LaScCu2 (P4/mmm)

This crystal was derived from LaScZn2 (P4/mmm) by replacing Zn by Cu.

We optimised the atoms and lattice with plane-wave r2SCAN, keeping the symmetry. For comparison we relaxed it with the hybrid HSE06.

Computing times, on virtual CPUs of a shared AMD EPYC server
Method | k-points | One run
r2SCAN | 11×11×5 | 22 s on 1 CPU
r2SCAN+SOC | 11×11×5 | 38 s on 1 CPU
HSE06 | 9×9×4 | 48 s on 2 CPUs
One run is the wall time to compute the 4-atom cell from scratch, at fixed geometry with those k-points, plus any analysis of its bands, orbitals and charges, which differs between methods.

The plasma energy is the unscreened one, from the bands' slopes on the Fermi surface, which was sampled on a fine grid of its own, and not on the k-mesh. It is not the plasmon's energy, which is shifted by transitions between bands. Among metals that have been measured, Drude fits to optical data mostly come within 10% of such values for simple and noble metals. They are up to about 40% lower for transition metals and their compounds, and lower still for strongly correlated ones. The mean over directions is a root mean square. The product ρλ of resistivity and mean free path follows from the Fermi surface alone, which was sampled on a fine grid of its own, and not on the k-mesh. It assumes one mean free path λ for all electrons, and gives neither ρ nor λ by itself. The smaller it is, the less resistivity a thin film's or wire's surfaces add. As a guide to real films it is rough: among metals that have been measured, fits to resistivity against thickness match it for some, and are larger for most, at times tenfold. The mean over directions is a harmonic one. HSE06 tends to make a metal's bands too wide and its moments too large, so a GGA is often nearer to measurement.

data_LaScCu2
_symmetry_space_group_name_H-M 'P4/mmm'
_symmetry_Int_Tables_number 123
_cell_length_a 3.354
_cell_length_b 3.354
_cell_length_c 7.154
_cell_angle_alpha 90
_cell_angle_beta 90
_cell_angle_gamma 90
loop_
_atom_site_label
_atom_site_fract_x
_atom_site_fract_y
_atom_site_fract_z
Sc1 0 0 0.5
Cu1 0.5 0.5 0.3045
La1 0 0 0

Method | Formation energy (eV/atom) | Volume per atom (Å³) | Drude plasma energy (mean over directions), in eV | Resistivity times mean free path, ρλ (mean over directions), in 10⁻¹⁶ Ω m²
r2SCAN | −0.187 | 20.12 | 4.90 | 10.7
HSE06 | −0.185 | 20.78 | n/a | n/a

It has no band gap in r2SCAN, and the states at the Fermi level are mainly La d and Sc d. It has none in HSE06 either.

At 0 K, r2SCAN finds no imaginary vibration at the zone centre, though the machine-learned potential PET-OMat-S finds it unstable, with imaginary vibration in a supercell of 64 atoms (down to 45i cm⁻¹).